Relaxed structures: Ga2AsBi

One point defect at a time was put into strained Ga2AsBi: Bi vacancy; Ga interstitial. The perfect cell has 32 atoms. Its lattice was held, and the atoms relaxed.

Ga2AsBi (C222), under -1.5% of biaxial strain in the (110) plane (on the ordered crystal's own axes), relaxed in PBE (GPAW):
{"group": "C222", "cell": {"a": 5.996, "b": 6.175, "c": 6.049}, "sites": [["As", "2a", 0, 0, 0], ["Bi", "2c", 0, 0.5, 0.5], ["Ga", "4k", 0.25, 0.25, 0.7735]]}

A neutral Bi vacancy in Ga2AsBi (C222), under -1.5% of biaxial strain in the (110) plane (on the ordered crystal's own axes), 32-atom cell, relaxed in PBE (GPAW):
{"group": "I222", "cell": {"a": 11.992, "b": 12.097, "c": 12.351}, "sites": [["As", "8k", 0.002, 0.2549, 0.7531], ["As", "8k", 0.2487, 0.2548, 0.9974], ["Bi", "2b", 0, 0.5, 0.5], ["Bi", "2c", 0, 0, 0.5], ["Bi", "2d", 0, 0.5, 0], ["Bi", "8k", 0.2234, 0.0078, 0.2252], ["Ga", "8k", 0.0813, 0.145, 0.0812], ["Ga", "8k", 0.1262, 0.138, 0.6311], ["Ga", "8k", 0.1306, 0.3628, 0.3725], ["Ga", "8k", 0.1369, 0.3729, 0.8641]]}

A neutral Ga interstitial in Ga2AsBi (C222), under -1.5% of biaxial strain in the (110) plane (on the ordered crystal's own axes), 32-atom cell, relaxed in PBE (GPAW):
{"group": "I222", "cell": {"a": 11.992, "b": 12.097, "c": 12.351}, "sites": [["As", "4g", 0, 0.2448, 0], ["As", "4h", 0, 0.2494, 0.5], ["As", "8k", 0.2443, 0.2454, 0.2444], ["Bi", "4e", 0.2437, 0.5, 0.5], ["Bi", "4f", 0.248, 0.5, 0], ["Bi", "4i", 0, 0, 0.2523], ["Bi", "4j", 0, 0.5, 0.2474], ["Ga", "2a", 0, 0, 0], ["Ga", "8k", 0.1223, 0.3623, 0.6263], ["Ga", "8k", 0.1224, 0.3609, 0.1222], ["Ga", "8k", 0.1255, 0.1366, 0.3762], ["Ga", "8k", 0.135, 0.1412, 0.867]]}
